Relaxed structures: HfTa2Nb3N6

In HfTa2Nb3N6, one Nb atom in 6 (site 1 of 3) was replaced by Zr or Pb. All runs used one cell of 24 atoms, in which the atoms and the lattice relaxed.

Zr substituting for Nb (site 1 of 3) in HfTa2Nb3N6 (Pm), 1 in 6, relaxed in r2SCAN (VASP):
24
Lattice="0 6.0138 0.0011 -5.5652 3.0069 0.0005 0 -1.5021 7.8062" pbc="T T T"
N -4.145 3.005 0.011
N -1.427 3.009 0.014
N -4.138 6.016 0.015
N -1.42 6.012 0.011
Ta -2.779 1.504 0.876
Ta -2.786 4.511 0.877
Nb 0 0.013 1.754
Nb 0 2.993 1.757
N -1.399 1.504 2.588
N -4.166 4.511 2.588
N -1.425 4.511 2.561
N -4.141 7.518 2.562
Nb -2.782 3.008 3.465
Nb -2.783 6.015 3.465
Nb 0 1.504 4.31
Zr 0 4.511 4.3
N -1.434 0.022 5.216
N -4.131 3.028 5.216
N -1.434 2.988 5.218
N -4.131 5.995 5.218
Ta -2.79 1.505 6.067
Ta -2.775 4.512 6.067
Hf 0 0.02 6.96
Hf 0 2.989 6.962

Zr substituting for Nb (site 1 of 3) in HfTa2Nb3N6 (Pm), 1 in 6, relaxed in PBEsol (VASP):
24
Lattice="0 5.9886 -0.0003 -5.5032 2.9943 -0.0001 0 -1.4975 7.773" pbc="T T T"
N -4.099 2.992 0.017
N -1.411 2.997 0.018
N -4.092 5.991 0.018
N -1.404 5.986 0.017
Ta -2.747 1.498 0.873
Ta -2.756 4.492 0.873
Nb 0 0.01 1.744
Nb 0 2.984 1.744
N -1.406 4.491 2.55
N -4.097 7.485 2.55
N -1.38 1.497 2.58
N -4.123 4.492 2.58
Nb -2.752 2.994 3.45
Nb -2.752 5.989 3.45
Nb 0 1.496 4.291
Zr 0 4.491 4.287
N -1.417 0.025 5.187
N -4.086 3.019 5.187
N -1.417 2.969 5.188
N -4.086 5.964 5.188
Ta -2.76 1.497 6.041
Ta -2.743 4.491 6.041
Hf 0 0.013 6.928
Hf 0 2.98 6.927

Pb substituting for Nb (site 1 of 3) in HfTa2Nb3N6 (Pm), 1 in 6, relaxed in r2SCAN (VASP):
24
Lattice="0 6.0855 -0.0001 -5.6203 3.0428 0 0 -1.5215 7.8662" pbc="T T T"
N -4.209 3.037 0.013
N -1.435 3.05 0.013
N -4.185 6.092 0.013
N -1.411 6.08 0.012
Ta -2.778 1.52 0.866
Ta -2.842 4.562 0.866
Nb 0 0.005 1.755
Nb 0 3.036 1.759
N -1.525 4.567 2.457
N -4.095 7.61 2.457
N -1.403 1.521 2.614
N -4.218 4.563 2.614
Nb -2.811 3.042 3.485
Nb -2.81 6.085 3.485
Pb 0 4.564 4.338
Nb 0 1.52 4.367
N -1.526 0.148 5.322
N -1.529 2.896 5.323
N -4.095 3.191 5.322
N -4.091 5.939 5.323
Ta -2.871 1.521 6.128
Ta -2.749 4.564 6.128
Hf 0 0.026 7.004
Hf 0 3.015 6.996

Pb substituting for Nb (site 1 of 3) in HfTa2Nb3N6 (Pm), 1 in 6, relaxed in PBEsol (VASP):
24
Lattice="0 6.057 -0.0001 -5.5611 3.0285 -0.0001 0 -1.5144 7.8339" pbc="T T T"
N -4.164 3.02 0.024
N -1.424 3.038 0.014
N -1.397 6.049 0.024
N -4.137 6.066 0.014
Ta -2.744 1.513 0.858
Ta -2.817 4.541 0.858
Nb 0 3.025 1.75
Nb 0 0.002 1.751
N -1.51 4.545 2.45
N -4.052 7.573 2.449
N -1.385 1.514 2.607
N -4.176 4.543 2.607
Nb -2.781 3.028 3.472
Nb -2.78 6.057 3.472
Nb 0 1.513 4.344
Pb 0 4.543 4.327
N -1.508 0.153 5.291
N -1.513 2.877 5.291
N -4.053 3.181 5.291
N -4.049 5.906 5.291
Ta -2.85 1.514 6.108
Ta -2.711 4.542 6.108
Hf 0 0.021 6.974
Hf 0 3.005 6.964
